Relaxed structures: CdZn3S2Te2

In CdZn3S2Te2, one Te atom in 8 (site 1 of 2) was replaced by As, Se or Sb. All runs used one cell of 32 atoms, in which the atoms and the lattice relaxed.

CdZn3S2Te2 (P3m1), relaxed in r2SCAN+D4:
{"group": "P3m1", "cell": {"a": 4.147, "c": 13.514}, "sites": [["Cd", "1a", 0, 0, 0.2498], ["S", "1a", 0, 0, 0.0616], ["S", "1b", "1/3", "2/3", 0.3121], ["Te", "1b", "1/3", "2/3", 0.8216], ["Te", "1c", "2/3", "1/3", 0.5557], ["Zn", "1b", "1/3", "2/3", 0.0163], ["Zn", "1b", "1/3", "2/3", 0.4832], ["Zn", "1c", "2/3", "1/3", 0.7496]]}

As substituting for Te (site 1 of 2) in CdZn3S2Te2 (P3m1), 1 in 8, spin-polarized, relaxed in r2SCAN:
{"group": "P3m1", "cell": {"a": 8.239, "c": 13.589}, "sites": [["As", "1a", 0, 0, 0.5566], ["Cd", "1c", "2/3", "1/3", 0.2519], ["Cd", "3d", 0.1662, 0.3323, 0.2498], ["S", "1b", "1/3", "2/3", 0.3138], ["S", "1c", "2/3", "1/3", 0.0628], ["S", "3d", 0.1667, 0.3334, 0.0621], ["S", "3d", 0.3325, 0.1662, 0.315], ["Te", "1b", "1/3", "2/3", 0.8218], ["Te", "3d", 0.3283, 0.1642, 0.8206], ["Te", "3d", 0.5018, 0.0036, 0.556], ["Zn", "1a", 0, 0, 0.7323], ["Zn", "1b", "1/3", "2/3", 0.0163], ["Zn", "1b", "1/3", "2/3", 0.4844], ["Zn", "3d", 0.3083, 0.1542, 0.4862], ["Zn", "3d", 0.3334, 0.1667, 0.0154], ["Zn", "3d", 0.5007, 0.0014, 0.7482]]}

As substituting for Te (site 1 of 2) in CdZn3S2Te2 (P3m1), 1 in 8, spin-polarized, relaxed in PBEsol:
{"group": "P3m1", "cell": {"a": 8.172, "c": 13.493}, "sites": [["As", "1a", 0, 0, 0.5565], ["Cd", "1c", "2/3", "1/3", 0.2513], ["Cd", "3d", 0.1662, 0.3325, 0.2496], ["S", "1b", "1/3", "2/3", 0.3137], ["S", "1c", "2/3", "1/3", 0.0626], ["S", "3d", 0.1667, 0.3335, 0.0622], ["S", "3d", 0.3327, 0.1664, 0.3145], ["Te", "1b", "1/3", "2/3", 0.8221], ["Te", "3d", 0.3277, 0.1639, 0.8212], ["Te", "3d", 0.5021, 0.0043, 0.5561], ["Zn", "1a", 0, 0, 0.7325], ["Zn", "1b", "1/3", "2/3", 0.0168], ["Zn", "1b", "1/3", "2/3", 0.4844], ["Zn", "3d", 0.3088, 0.1544, 0.4856], ["Zn", "3d", 0.3334, 0.1667, 0.0161], ["Zn", "3d", 0.5008, 0.0017, 0.7481]]}

As substituting for Te (site 1 of 2) in CdZn3S2Te2 (P3m1), 1 in 8, spin-polarized, relaxed in r2SCAN+D4:
{"group": "P3m1", "cell": {"a": 8.204, "c": 13.541}, "sites": [["As", "1a", 0, 0, 0.5567], ["Cd", "1c", "2/3", "1/3", 0.2516], ["Cd", "3d", 0.1662, 0.3323, 0.2497], ["S", "1b", "1/3", "2/3", 0.3138], ["S", "1c", "2/3", "1/3", 0.0626], ["S", "3d", 0.1667, 0.3334, 0.062], ["S", "3d", 0.3326, 0.1663, 0.315], ["Te", "1b", "1/3", "2/3", 0.822], ["Te", "3d", 0.3281, 0.1641, 0.8208], ["Te", "3d", 0.5019, 0.0038, 0.556], ["Zn", "1a", 0, 0, 0.7323], ["Zn", "1b", "1/3", "2/3", 0.0165], ["Zn", "1b", "1/3", "2/3", 0.4844], ["Zn", "3d", 0.3084, 0.1542, 0.4861], ["Zn", "3d", 0.3334, 0.1667, 0.0156], ["Zn", "3d", 0.5007, 0.0015, 0.7481]]}

Se substituting for Te (site 1 of 2) in CdZn3S2Te2 (P3m1), 1 in 8, relaxed in r2SCAN:
{"group": "P3m1", "cell": {"a": 8.285, "c": 13.512}, "sites": [["Cd", "1c", "2/3", "1/3", 0.2528], ["Cd", "3d", 0.1661, 0.3322, 0.2499], ["S", "1b", "1/3", "2/3", 0.3115], ["S", "1c", "2/3", "1/3", 0.0624], ["S", "3d", 0.1664, 0.3328, 0.0616], ["S", "3d", 0.3312, 0.1656, 0.3154], ["Se", "1a", 0, 0, 0.5535], ["Te", "1b", "1/3", "2/3", 0.8224], ["Te", "3d", 0, 0.5, 0.5557], ["Te", "3d", 0.3297, 0.1648, 0.8188], ["Zn", "1a", 0, 0, 0.7375], ["Zn", "1b", "1/3", "2/3", 0.0167], ["Zn", "1b", "1/3", "2/3", 0.4829], ["Zn", "3d", 0.0004, 0.5002, 0.7496], ["Zn", "3d", 0.3204, 0.1602, 0.4876], ["Zn", "3d", 0.3324, 0.1662, 0.0147]]}

Se substituting for Te (site 1 of 2) in CdZn3S2Te2 (P3m1), 1 in 8, relaxed in PBEsol:
{"group": "P3m1", "cell": {"a": 8.22, "c": 13.409}, "sites": [["Cd", "1c", "2/3", "1/3", 0.2525], ["Cd", "3d", 0.1661, 0.3322, 0.2498], ["S", "1b", "1/3", "2/3", 0.3111], ["S", "1c", "2/3", "1/3", 0.0622], ["S", "3d", 0.1664, 0.3329, 0.0616], ["S", "3d", 0.3314, 0.1657, 0.3148], ["Se", "1a", 0, 0, 0.5534], ["Te", "1b", "1/3", "2/3", 0.8228], ["Te", "3d", 0.3294, 0.1647, 0.8193], ["Te", "3d", 0.5, 0.0001, 0.5559], ["Zn", "1a", 0, 0, 0.7373], ["Zn", "1b", "1/3", "2/3", 0.0175], ["Zn", "1b", "1/3", "2/3", 0.4826], ["Zn", "3d", 0.0003, 0.5002, 0.7497], ["Zn", "3d", 0.3205, 0.1602, 0.4872], ["Zn", "3d", 0.3324, 0.1662, 0.0154]]}

Se substituting for Te (site 1 of 2) in CdZn3S2Te2 (P3m1), 1 in 8, relaxed in r2SCAN+D4:
{"group": "P3m1", "cell": {"a": 8.25, "c": 13.46}, "sites": [["Cd", "1c", "2/3", "1/3", 0.2527], ["Cd", "3d", 0.1661, 0.3321, 0.2498], ["S", "1b", "1/3", "2/3", 0.3114], ["S", "1c", "2/3", "1/3", 0.0622], ["S", "3d", 0.1664, 0.3328, 0.0614], ["S", "3d", 0.3312, 0.1656, 0.3153], ["Se", "1a", 0, 0, 0.5536], ["Te", "1b", "1/3", "2/3", 0.8226], ["Te", "3d", 0, 0.5, 0.5558], ["Te", "3d", 0.3296, 0.1648, 0.819], ["Zn", "1a", 0, 0, 0.7374], ["Zn", "1b", "1/3", "2/3", 0.017], ["Zn", "1b", "1/3", "2/3", 0.4828], ["Zn", "3d", 0.0004, 0.5002, 0.7496], ["Zn", "3d", 0.3203, 0.1602, 0.4876], ["Zn", "3d", 0.3324, 0.1662, 0.0149]]}

Sb substituting for Te (site 1 of 2) in CdZn3S2Te2 (P3m1), 1 in 8, spin-polarized, relaxed in r2SCAN:
{"group": "P3m1", "cell": {"a": 8.284, "c": 13.663}, "sites": [["Cd", "1c", "2/3", "1/3", 0.2481], ["Cd", "3d", 0.1671, 0.3342, 0.2492], ["S", "1b", "1/3", "2/3", 0.3145], ["S", "1c", "2/3", "1/3", 0.0619], ["S", "3d", 0.1669, 0.3339, 0.0623], ["S", "3d", 0.3344, 0.1672, 0.3113], ["Sb", "1a", 0, 0, 0.5594], ["Te", "1b", "1/3", "2/3", 0.8213], ["Te", "3d", 0.3323, 0.1661, 0.8232], ["Te", "3d", 0.5012, 0.0024, 0.5565], ["Zn", "1a", 0, 0, 0.7465], ["Zn", "1b", "1/3", "2/3", 0.0153], ["Zn", "1b", "1/3", "2/3", 0.4847], ["Zn", "3d", 0.326, 0.163, 0.4807], ["Zn", "3d", 0.3341, 0.167, 0.0163], ["Zn", "3d", 0.5008, 0.0016, 0.7499]]}

Sb substituting for Te (site 1 of 2) in CdZn3S2Te2 (P3m1), 1 in 8, spin-polarized, relaxed in PBEsol:
{"group": "P3m1", "cell": {"a": 8.215, "c": 13.562}, "sites": [["Cd", "1c", "2/3", "1/3", 0.2478], ["Cd", "3d", 0.1671, 0.3343, 0.249], ["S", "1b", "1/3", "2/3", 0.3142], ["S", "1c", "2/3", "1/3", 0.0619], ["S", "3d", 0.167, 0.3339, 0.0622], ["S", "3d", 0.3343, 0.1672, 0.3108], ["Sb", "1a", 0, 0, 0.5597], ["Te", "1b", "1/3", "2/3", 0.8216], ["Te", "3d", 0.3323, 0.1661, 0.8236], ["Te", "3d", 0.5014, 0.0029, 0.5566], ["Zn", "1a", 0, 0, 0.747], ["Zn", "1b", "1/3", "2/3", 0.0158], ["Zn", "1b", "1/3", "2/3", 0.4847], ["Zn", "3d", 0.3258, 0.1629, 0.4803], ["Zn", "3d", 0.3341, 0.1671, 0.017], ["Zn", "3d", 0.5008, 0.0017, 0.7496]]}

Sb substituting for Te (site 1 of 2) in CdZn3S2Te2 (P3m1), 1 in 8, spin-polarized, relaxed in r2SCAN+D4:
{"group": "P3m1", "cell": {"a": 8.247, "c": 13.614}, "sites": [["Cd", "1c", "2/3", "1/3", 0.2479], ["Cd", "3d", 0.1671, 0.3342, 0.249], ["S", "1b", "1/3", "2/3", 0.3145], ["S", "1c", "2/3", "1/3", 0.0618], ["S", "3d", 0.167, 0.3339, 0.0621], ["S", "3d", 0.3344, 0.1672, 0.3112], ["Sb", "1a", 0, 0, 0.5596], ["Te", "1b", "1/3", "2/3", 0.8214], ["Te", "3d", 0.3323, 0.1661, 0.8234], ["Te", "3d", 0.5013, 0.0026, 0.5566], ["Zn", "1a", 0, 0, 0.7467], ["Zn", "1b", "1/3", "2/3", 0.0154], ["Zn", "1b", "1/3", "2/3", 0.4848], ["Zn", "3d", 0.3259, 0.163, 0.4806], ["Zn", "3d", 0.334, 0.167, 0.0165], ["Zn", "3d", 0.5008, 0.0017, 0.7498]]}
